Relaxed structures: Sr3Fe2O4Cl2

One point defect at a time was put into Sr3Fe2O4Cl2: Fe vacancy; Sr vacancy (8-fold site); H interstitial. The perfect cell has 33 atoms. Its lattice was held, and the atoms relaxed.

Sr3Fe2O4Cl2 (I4/mmm), spin-polarized, relaxed in PBEsol:
{"group": "I4/mmm", "cell": {"a": 3.903, "c": 22.388}, "sites": [["Cl", "4e", 0, 0, 0.2969], ["Fe", "4e", 0, 0, 0.4295], ["O", "8g", 0, 0.5, 0.0763], ["Sr", "2a", 0, 0, 0], ["Sr", "4e", 0, 0, 0.1508]]}

A neutral Fe vacancy in Sr3Fe2O4Cl2 (I4/mmm), 33-atom cell, spin-polarized, relaxed in r2SCAN:
{"group": "Fmm2", "cell": {"a": 5.661, "b": 16.984, "c": 22.089}, "sites": [["Cl", "4a", 0, 0, 0.2976], ["Cl", "4a", 0, 0, 0.7079], ["Cl", "8c", 0, 0.1658, 0.1983], ["Cl", "8c", 0, 0.1711, 0.7936], ["Fe", "4a", 0, 0, 0.5756], ["Fe", "8c", 0, 0.1678, 0.0715], ["Fe", "8c", 0, 0.1694, 0.9293], ["O", "8b", 0.25, 0.25, 0.0762], ["O", "8b", 0.25, 0.25, 0.4242], ["O", "16e", 0.2276, 0.094, 0.9232], ["O", "16e", 0.2475, 0.0812, 0.5775], ["Sr", "4a", 0, 0, 0.1533], ["Sr", "4a", 0, 0, 0.852], ["Sr", "4a", 0, 0, 0.9957], ["Sr", "8c", 0, 0.1595, 0.4982], ["Sr", "8c", 0, 0.1611, 0.3489], ["Sr", "8c", 0, 0.166, 0.6522]]}

A neutral Fe vacancy in Sr3Fe2O4Cl2 (I4/mmm), 33-atom cell, spin-polarized, relaxed in PBEsol:
{"group": "Fmm2", "cell": {"a": 5.519, "b": 16.557, "c": 22.388}, "sites": [["Cl", "4a", 0, 0, 0.2985], ["Cl", "4a", 0, 0, 0.7078], ["Cl", "8c", 0, 0.1661, 0.1983], ["Cl", "8c", 0, 0.1701, 0.7933], ["Fe", "4a", 0, 0, 0.5752], ["Fe", "8c", 0, 0.1678, 0.0707], ["Fe", "8c", 0, 0.1698, 0.9309], ["O", "8b", 0.25, 0.25, 0.0751], ["O", "8b", 0.25, 0.25, 0.4256], ["O", "16e", 0.2268, 0.0942, 0.9233], ["O", "16e", 0.2457, 0.0813, 0.5767], ["Sr", "4a", 0, 0, 0.152], ["Sr", "4a", 0, 0, 0.8523], ["Sr", "4a", 0, 0, 0.996], ["Sr", "8c", 0, 0.1608, 0.4985], ["Sr", "8c", 0, 0.1634, 0.3499], ["Sr", "8c", 0, 0.1657, 0.6516]]}

A neutral Sr vacancy (8-fold site) in Sr3Fe2O4Cl2 (I4/mmm), 33-atom cell, spin-polarized, relaxed in r2SCAN:
{"group": "Fmmm", "cell": {"a": 5.661, "b": 16.984, "c": 22.089}, "sites": [["Cl", "8i", 0, 0, 0.3003], ["Cl", "16m", 0, 0.1666, 0.2007], ["Fe", "8i", 0, 0, 0.4354], ["Fe", "16m", 0, 0.1628, 0.0655], ["O", "16j", 0.25, 0.25, 0.0742], ["O", "32p", 0.2437, 0.0857, 0.4239], ["Sr", "8h", 0, 0.1662, 0.5], ["Sr", "8i", 0, 0, 0.141], ["Sr", "16m", 0, 0.1664, 0.3482]]}

A neutral Sr vacancy (8-fold site) in Sr3Fe2O4Cl2 (I4/mmm), 33-atom cell, spin-polarized, relaxed in PBEsol:
{"group": "Fmmm", "cell": {"a": 5.519, "b": 16.557, "c": 22.388}, "sites": [["Cl", "8i", 0, 0, 0.3016], ["Cl", "16m", 0, 0.166, 0.2], ["Fe", "8i", 0, 0, 0.4361], ["Fe", "16m", 0, 0.163, 0.0634], ["O", "16j", 0.25, 0.25, 0.0731], ["O", "32p", 0.2431, 0.0845, 0.4262], ["Sr", "8h", 0, 0.1663, 0.5], ["Sr", "8i", 0, 0, 0.1395], ["Sr", "16m", 0, 0.1667, 0.35]]}

A neutral H interstitial in Sr3Fe2O4Cl2 (I4/mmm), 33-atom cell, spin-polarized, relaxed in r2SCAN:
34
Lattice="4.0033 4.0033 0 4.0033 -8.0066 0 2.0016 2.0016 -11.0444" pbc="T T T"
Sr 5.984 -5.951 -10.958
Sr 6.042 -2.022 -10.983
Sr 6.028 1.981 -11
Fe 4.025 -0.01 -9.609
Fe 4.013 4.006 -9.573
Fe 7.995 -0.011 -9.384
O 6.122 4.034 -9.364
O 5.912 -4.024 -9.287
O 3.988 -2.099 -9.307
O 7.986 -2.027 -9.306
O 5.995 -0.029 -9.315
O 4.045 2.109 -9.334
Sr 5.974 -2.023 -7.656
Sr 2.031 1.995 -7.676
Sr 6.006 2.017 -7.682
Cl 3.985 0.001 -6.558
Cl 4.014 4.013 -6.571
Cl 3.99 -4.018 -6.448
Cl 5.987 -1.968 -4.6
Cl 5.997 -6.006 -4.494
Cl 5.93 1.965 -4.488
Sr 7.945 -3.906 -3.512
Sr 4.014 -3.974 -3.371
Sr 3.949 -0.095 -3.427
O 6.07 -3.928 -1.757
O 3.736 1.771 -1.806
H 4.378 2.513 -1.791
O 3.991 -5.965 -1.717
O 4.141 -1.975 -1.746
O 1.728 -0.307 -1.732
O 6.063 0.007 -1.663
Fe 6.034 -2.001 -1.607
Fe 5.852 -5.992 -1.432
Fe 2.19 -2.108 -1.33

A neutral H interstitial in Sr3Fe2O4Cl2 (I4/mmm), 33-atom cell, spin-polarized, relaxed in PBEsol:
34
Lattice="3.9025 3.9025 0 3.9025 -7.8051 0 1.9513 1.9513 -11.194" pbc="T T T"
Sr 5.876 1.933 -11.166
Sr 5.927 -1.993 -11.129
Sr 9.707 -1.906 -11.133
Fe 3.925 -0.026 -9.81
Fe 3.899 3.89 -9.653
Fe 7.822 -0.009 -9.577
O 5.857 -3.917 -9.461
O 3.914 -1.98 -9.486
O 5.883 -0.011 -9.468
O 3.905 1.952 -9.518
O 5.848 3.891 -9.518
O 7.811 -1.965 -9.438
Sr 5.84 -1.944 -7.8
Sr 1.965 1.922 -7.82
Sr 5.845 1.94 -7.835
Cl 3.901 -3.905 -6.644
Cl 3.866 -0.01 -6.639
Cl 3.892 3.892 -6.634
Cl 5.808 -1.907 -4.61
Cl 5.807 -5.841 -4.545
Cl 5.775 1.907 -4.54
Sr 7.712 -3.81 -3.539
Sr 3.868 -3.871 -3.353
Sr 3.827 -0.086 -3.403
O 3.711 1.805 -1.845
H 4.394 2.553 -1.831
O 3.856 -5.843 -1.705
O 5.877 -3.835 -1.723
O 4.022 -1.951 -1.694
O 1.726 -0.252 -1.741
Fe 5.886 -1.955 -1.565
O 5.885 -0.038 -1.636
Fe 5.707 -5.823 -1.529
Fe 2.17 -2.076 -1.213
